Relaxed structures: TiAl

Films of TiAl with (110) faces were cut to different thicknesses. Each has the bulk's composition, and bare surfaces. The in-plane lattice was held at the bulk's, and all atoms relaxed.

The (110) surface of TiAl (P4/mmm), 5.9 Å film, relaxed in PBEsol (VASP):
6
Lattice="4.0409 0 0 0 3.9504 0 0 0 16.9518" pbc="T T F"
Al 0 1.975 6.517
Ti 2.02 0 6.559
Al 0 0 8.476
Ti 2.02 1.975 8.476
Ti 2.02 0 10.392
Al 0 1.975 10.435

The (110) surface of TiAl (P4/mmm), 7.9 Å film, relaxed in PBEsol (VASP):
8
Lattice="4.0409 0 0 0 3.9504 0 0 0 18.9277" pbc="T T F"
Al 0 1.975 6.516
Ti 2.02 0 6.574
Al 0 0 8.445
Ti 2.02 1.975 8.492
Ti 2.02 0 10.435
Al 0 1.975 10.482
Al 0 0 12.411
Ti 2.02 1.975 12.354

The (110) surface of TiAl (P4/mmm), 9.9 Å film, relaxed in PBEsol (VASP):
10
Lattice="4.0409 0 0 0 3.9504 0 0 0 20.9036" pbc="T T F"
Al 0 1.975 6.53
Ti 2.02 0 6.567
Al 0 0 8.445
Ti 2.02 1.975 8.506
Ti 2.02 0 10.452
Al 0 1.975 10.452
Ti 2.02 1.975 12.397
Al 0 0 12.459
Ti 2.02 0 14.337
Al 0 1.975 14.374

The (110) surface of TiAl (P4/mmm), 11.9 Å film, relaxed in PBEsol (VASP):
12
Lattice="4.0409 0 0 0 3.9504 0 0 0 22.8795" pbc="T T F"
Al 0 1.975 6.523
Ti 2.02 0 6.559
Al 0 0 8.449
Ti 2.02 1.975 8.505
Ti 2.02 0 10.47
Al 0 1.975 10.453
Al 0 0 12.426
Ti 2.02 1.975 12.41
Ti 2.02 0 14.375
Al 0 1.975 14.43
Ti 2.02 1.975 16.32
Al 0 0 16.357
